Relaxed structures: TiPdGe

Hydrostatic pressure was applied to TiPdGe. The atoms and the lattice relaxed at each pressure.

TiPdGe (Pnma), at 5 GPa, relaxed in r2SCAN (VASP):
{"group": "Pnma", "cell": {"a": 6.325, "b": 3.811, "c": 7.497}, "sites": [["Ge", "4c", 0.2423, 0.25, 0.1243], ["Pd", "4c", 0.1436, 0.25, 0.4385], ["Ti", "4c", 0.0352, 0.25, 0.8168]]}

TiPdGe (Pnma), at 5 GPa, relaxed in PBEsol (VASP):
{"group": "Pnma", "cell": {"a": 6.253, "b": 3.799, "c": 7.455}, "sites": [["Ge", "4c", 0.2419, 0.25, 0.1242], ["Pd", "4c", 0.1443, 0.25, 0.4393], ["Ti", "4c", 0.0357, 0.25, 0.8159]]}

TiPdGe (Pnma), at 5 GPa, relaxed in OFR2 (VASP):
{"group": "Pnma", "cell": {"a": 6.281, "b": 3.799, "c": 7.462}, "sites": [["Ge", "4c", 0.2413, 0.25, 0.1238], ["Pd", "4c", 0.1433, 0.25, 0.4385], ["Ti", "4c", 0.0356, 0.25, 0.8159]]}

TiPdGe (Pnma), at 10 GPa, relaxed in r2SCAN (VASP):
{"group": "Pnma", "cell": {"a": 6.259, "b": 3.781, "c": 7.447}, "sites": [["Ge", "4c", 0.2417, 0.25, 0.1244], ["Pd", "4c", 0.144, 0.25, 0.4385], ["Ti", "4c", 0.0357, 0.25, 0.8166]]}

TiPdGe (Pnma), at 10 GPa, relaxed in PBEsol (VASP):
{"group": "Pnma", "cell": {"a": 6.187, "b": 3.77, "c": 7.406}, "sites": [["Ge", "4c", 0.2409, 0.25, 0.1242], ["Pd", "4c", 0.1446, 0.25, 0.4393], ["Ti", "4c", 0.0363, 0.25, 0.8156]]}

TiPdGe (Pnma), at 10 GPa, relaxed in OFR2 (VASP):
{"group": "Pnma", "cell": {"a": 6.217, "b": 3.769, "c": 7.413}, "sites": [["Ge", "4c", 0.2408, 0.25, 0.1241], ["Pd", "4c", 0.1437, 0.25, 0.4387], ["Ti", "4c", 0.0361, 0.25, 0.8159]]}

TiPdGe (Pnma), at 20 GPa, relaxed in r2SCAN (VASP):
{"group": "Pnma", "cell": {"a": 6.142, "b": 3.732, "c": 7.36}, "sites": [["Ge", "4c", 0.2403, 0.25, 0.1244], ["Pd", "4c", 0.1447, 0.25, 0.4387], ["Ti", "4c", 0.0366, 0.25, 0.816]]}

TiPdGe (Pnma), at 20 GPa, relaxed in PBEsol (VASP):
{"group": "Pnma", "cell": {"a": 6.073, "b": 3.722, "c": 7.322}, "sites": [["Ge", "4c", 0.2391, 0.25, 0.1241], ["Pd", "4c", 0.1452, 0.25, 0.4393], ["Ti", "4c", 0.0374, 0.25, 0.8149]]}

TiPdGe (Pnma), at 20 GPa, relaxed in OFR2 (VASP):
{"group": "Pnma", "cell": {"a": 6.103, "b": 3.721, "c": 7.332}, "sites": [["Ge", "4c", 0.2388, 0.25, 0.1241], ["Pd", "4c", 0.1444, 0.25, 0.4389], ["Ti", "4c", 0.0374, 0.25, 0.8151]]}
